Relaxed structures: NaPt2Se3

One point defect at a time was put into NaPt2Se3: Se vacancy (site 1 of 2); Pt vacancy (4-fold site); Na-on-Pt antisite (6-fold site). The perfect cell has 24 atoms. Its lattice was held, and the atoms relaxed.

NaPt2Se3 (P63mc), relaxed in PBEsol (VASP):
{"group": "P6_3mc", "cell": {"a": 7.411, "c": 11.359}, "sites": [["Na", "2a", 0, 0, 0.1911], ["Na", "2b", "1/3", "2/3", 0.3152], ["Pt", "2b", "1/3", "2/3", 0.9989], ["Pt", "6c", 0.166, 0.332, 0.5063], ["Se", "6c", 0.0032, 0.5016, 0.6117], ["Se", "6c", 0.1602, 0.3204, 0.8956]]}

A neutral Se vacancy (site 1 of 2) in NaPt2Se3 (P63mc), 24-atom cell, relaxed in PBEsol (VASP):
23
Lattice="7.4112 0 0 -3.7056 6.4183 0 0 0 11.3586" pbc="T T T"
Pt 0 4.179 0.04
Pt 2.212 1.059 0.103
Pt 5.2 1.059 0.103
Pt 3.706 4.404 0.071
Se 1.993 3.2 1.299
Se 5.418 3.2 1.299
Na 0 0.151 2.046
Na 0 4.293 3.49
Se 1.789 1.016 4.446
Se 5.622 1.016 4.446
Se 3.706 4.359 4.444
Pt 3.706 2.133 5.622
Pt 0 2.114 5.698
Pt -1.86 5.347 5.707
Pt 1.86 5.347 5.707
Se -1.83 3.211 6.897
Se 1.83 3.211 6.897
Se 0 6.392 6.908
Na 0 0 7.89
Na 3.706 2.246 9.174
Se -1.795 5.417 10.24
Se 1.795 5.417 10.24
Se 0 1.809 10.593

A neutral Pt vacancy (4-fold site) in NaPt2Se3 (P63mc), 24-atom cell, relaxed in PBEsol (VASP):
23
Lattice="7.4112 0 0 -3.7056 6.4183 0 0 0 11.3586" pbc="T T T"
Pt 0 4.343 0.035
Pt 1.848 1.132 0.081
Pt 5.563 1.132 0.081
Pt 3.706 4.348 0.103
Se 3.706 0.101 1.276
Se -1.867 3.252 1.307
Se 1.867 3.252 1.307
Na 0 0.004 2.156
Na 0 3.437 4.136
Se 1.868 0.855 4.431
Se 5.543 0.855 4.431
Se 3.706 4.291 4.438
Pt 3.706 2.04 5.608
Pt -1.871 5.269 5.734
Pt 1.871 5.269 5.734
Se 0 6.316 6.939
Se 1.977 3.221 6.975
Se 5.435 3.221 6.975
Na 0 0.834 7.239
Na 3.706 2.281 9.314
Se 0 2.13 10.184
Se -1.92 5.443 10.197
Se 1.92 5.443 10.197

A neutral Na-on-Pt antisite (6-fold site) in NaPt2Se3 (P63mc), 24-atom cell, spin-polarized, relaxed in PBEsol (VASP):
{"group": "P3m1", "cell": {"a": 7.411, "c": 11.359}, "sites": [["Na", "1a", 0, 0, 0.8126], ["Na", "1b", "1/3", "2/3", 0.1908], ["Na", "1b", "1/3", "2/3", 0.6825], ["Na", "1c", "2/3", "1/3", 0.0038], ["Na", "1c", "2/3", "1/3", 0.3129], ["Pt", "1a", 0, 0, 0.4964], ["Pt", "3d", 0.0003, 0.5002, 0.5035], ["Pt", "3d", 0.1665, 0.333, 0.0072], ["Se", "3d", 0.0441, 0.5221, 0.886], ["Se", "3d", 0.1731, 0.3462, 0.3935], ["Se", "3d", 0.2847, 0.1424, 0.1315], ["Se", "3d", 0.3365, 0.1683, 0.6092]]}
